Relaxed structures: Zr3Cu2Zn

One point defect at a time was put into Zr3Cu2Zn: Cu-on-Zr antisite; Zn-on-Zr antisite; O interstitial. The perfect cell has 24 atoms. Its lattice was held, and the atoms relaxed.

Zr3Cu2Zn (Fd-3m), relaxed in PBEsol (Quantum ESPRESSO):
{"group": "Fd-3m", "origin": 2, "cell": {"a": 11.733}, "sites": [["Cu", "32e", 0.0448, 0.0448, 0.2052], ["Zn", "16c", 0, 0, 0], ["Zr", "48f", 0.0722, 0.375, 0.875]]}

A neutral Cu-on-Zr antisite in Zr3Cu2Zn (Fd-3m), 24-atom cell, relaxed in PBEsol (Quantum ESPRESSO):
{"group": "Imm2", "cell": {"a": 8.297, "b": 8.297, "c": 11.733}, "sites": [["Cu", "2b", 0, 0.5, 0.2068], ["Cu", "4c", 0.1639, 0.5, 0.5833], ["Cu", "4c", 0.1653, 0, 0.6689], ["Cu", "4d", 0, 0.1594, 0.8296], ["Cu", "4d", 0, 0.3414, 0.42], ["Zn", "4c", 0.2489, 0.5, 0.377], ["Zn", "4d", 0, 0.2476, 0.6232], ["Zr", "2a", 0, 0, 0.053], ["Zr", "2a", 0, 0, 0.4422], ["Zr", "2b", 0, 0.5, 0.7992], ["Zr", "8e", 0.1892, 0.3088, 0.0008], ["Zr", "8e", 0.1936, 0.2093, 0.2479]]}

A neutral Zn-on-Zr antisite in Zr3Cu2Zn (Fd-3m), 24-atom cell, relaxed in PBEsol (Quantum ESPRESSO):
{"group": "Imm2", "cell": {"a": 8.297, "b": 8.297, "c": 11.733}, "sites": [["Cu", "4c", 0.1621, 0, 0.5828], ["Cu", "4c", 0.1651, 0.5, 0.6697], ["Cu", "4d", 0, 0.1588, 0.4202], ["Cu", "4d", 0, 0.3402, 0.8303], ["Zn", "2a", 0, 0, 0.1967], ["Zn", "4c", 0.2498, 0.5, 0.8778], ["Zn", "4d", 0, 0.2531, 0.624], ["Zr", "2a", 0, 0, 0.7998], ["Zr", "2b", 0, 0.5, 0.0542], ["Zr", "2b", 0, 0.5, 0.4424], ["Zr", "8e", 0.1909, 0.1932, 0.0008], ["Zr", "8e", 0.1946, 0.2934, 0.2484]]}

A neutral O interstitial in Zr3Cu2Zn (Fd-3m), 24-atom cell, relaxed in PBEsol (Quantum ESPRESSO):
{"group": "F-43m", "cell": {"a": 11.733}, "sites": [["Cu", "16e", 0.0794, 0.0794, 0.5794], ["Cu", "16e", 0.1688, 0.1688, 0.1688], ["O", "4d", 0.25, 0.25, 0.75], ["Zn", "16e", 0.1262, 0.1262, 0.3738], ["Zr", "24f", 0, 0, 0.1992], ["Zr", "24g", 0.056, 0.25, 0.75]]}
